Tetragonal MgCdSnPbS4 from first principles

This crystal was built from MgCdHg2S4 (I-42m) by replacing 50% of the Hg by Zn in an ordered pattern, then replacing Hg by Sn, then replacing Zn by Pb.

HSE06: hybrid DFT (VASP), gave the structure
r2SCAN: meta-GGA DFT (VASP), relaxed for itself
PET-OMat-S: machine-learned potential, relaxed for itself

Computing times, on virtual CPUs of a shared AMD EPYC server
Method | k-points | One run
HSE06 (VASP) | 3×3×3 | not given
r2SCAN (VASP) | 6×6×6 | not given
TASK (GPAW) | 6×6×6 | 5.1 min on 6 CPUs
LMBJ (VASP) | 6×6×6 | not given
CAM-B3LYP (VASP) | 3×3×3 | not given
PET-OMat-S | n/a | under 1 s on 1 CPU
One run is the wall time to compute the 8-atom cell from scratch, at fixed geometry with those k-points, plus any analysis of its bands, orbitals and charges, which differs between methods. Semilocal runs correct the energies, forces and stresses of HSE06 (VASP) and CAM-B3LYP (VASP) for a coarse k-mesh, and a single run's time leaves them out.

A machine-learned potential finds that this structure, once disturbed, distorts and gains at least 57 meV per atom. Spin-orbit coupling is left out of the properties listed below, though the crystal holds Pb. The formation energy's elemental references include the S8 molecule. The HSE06 k-mesh is coarse, which can put its gap about 0.05 eV off.

{"space_group": "I-4 (No. 82)", "abc_angstrom": [6.048, 6.048, 12.737], "angles": [90, 90, 90], "sites": [["Mg", "2a", 0, 0, 0], ["S", "8g", 0.2531, 0.2613, 0.3938], ["Cd", "2b", 0, 0, 0.5], ["Pb", "2d", 0.5, 0, 0.25], ["Sn", "2c", 0, 0.5, 0.25]]}

Property | HSE06 | r2SCAN | PET-OMat-S
Band gap (eV) | 1.49 | 1.09 | n/a
Formation energy (eV/atom) | −0.619 | −0.697 | −0.610
Volume per atom (Å³) | 29.12 | 28.97 | 29.73
Harmonic-mean electron mass (m_e) | 0.511 | 0.522 | n/a
Harmonic-mean hole mass (m_e) | 0.73 | 0.77 | n/a

In HSE06 the gap is indirect; the valence edge is mainly S p. CAM-B3LYP typically makes a semiconductor's gap 2.5 eV too wide. The hybrid CAM-B3LYP in the program VASP disagrees on the band gap, giving 3.99 eV. TASK in the program GPAW disagrees on the band gap, giving 1.95 eV.

At 0 K, PET-OMat-S finds it unstable against strain.